Relaxed structures: CdAl2

The outermost plane of Cd on both faces of a (100) film of CdAl2 was replaced by Li, Mg or Zn. The film has 15 atoms in its cell. They relaxed, at the in-plane lattice that an earlier step gave it.

A (100) film of CdAl2, about 7 Å thick ({110} on the underlying cubic axes), relaxed in PBEsol (GPAW):
15
Lattice="9.1496 0 0 0 4.171 0 0 0 18.7601" pbc="T T F"
Cd 4.575 2.086 6.482
Al 1.75 2.086 6.675
Al 7.4 2.086 6.675
Cd 0 0 7.484
Al 2.998 0 7.962
Al 6.152 0 7.962
Al 1.469 2.086 9.38
Cd 4.575 2.086 9.38
Al 7.681 2.086 9.38
Al 2.998 0 10.799
Al 6.152 0 10.799
Cd 0 0 11.276
Al 1.75 2.086 12.085
Al 7.4 2.086 12.085
Cd 4.575 2.086 12.278

A (100) film of CdAl2, about 7 Å thick ({110} on the underlying cubic axes), with Li for the outermost Cd, relaxed in PBEsol (GPAW):
15
Lattice="9.1496 0 0 0 4.171 0 0 0 18.832" pbc="T T F"
Li 4.575 2.086 6.436
Al 1.547 2.086 6.719
Al 7.602 2.086 6.719
Cd 0 0 7.92
Al 3.075 0 7.903
Al 6.075 0 7.903
Al 1.678 2.086 9.416
Cd 4.575 2.086 9.416
Al 7.471 2.086 9.416
Cd 0 0 10.912
Al 3.075 0 10.929
Al 6.075 0 10.929
Al 1.547 2.086 12.113
Al 7.602 2.086 12.113
Li 4.575 2.086 12.396

A (100) film of CdAl2, about 7 Å thick ({110} on the underlying cubic axes), with Mg for the outermost Cd, relaxed in PBEsol (GPAW):
15
Lattice="9.1496 0 0 0 4.171 0 0 0 18.832" pbc="T T F"
Mg 4.575 2.086 6.479
Al 1.596 2.086 6.72
Al 7.554 2.086 6.72
Cd 0 0 7.842
Al 3.041 0 7.928
Al 6.108 0 7.928
Al 1.644 2.086 9.416
Cd 4.575 2.086 9.416
Al 7.506 2.086 9.416
Al 3.041 0 10.904
Al 6.108 0 10.904
Cd 0 0 10.99
Al 1.596 2.086 12.112
Al 7.554 2.086 12.112
Mg 4.575 2.086 12.353

A (100) film of CdAl2, about 7 Å thick ({110} on the underlying cubic axes), with Zn for the outermost Cd, relaxed in PBEsol (GPAW):
15
Lattice="9.1496 0 0 0 4.171 0 0 0 18.832" pbc="T T F"
Al 1.87 2.086 6.721
Zn 4.575 2.086 6.733
Al 7.279 2.086 6.721
Cd 0 0 7.416
Al 3.079 0 7.963
Al 6.071 0 7.963
Al 1.453 2.086 9.416
Cd 4.575 2.086 9.416
Al 7.697 2.086 9.416
Al 3.079 0 10.869
Al 6.071 0 10.869
Cd 0 0 11.417
Al 1.87 2.086 12.111
Zn 4.575 2.086 12.099
Al 7.279 2.086 12.111
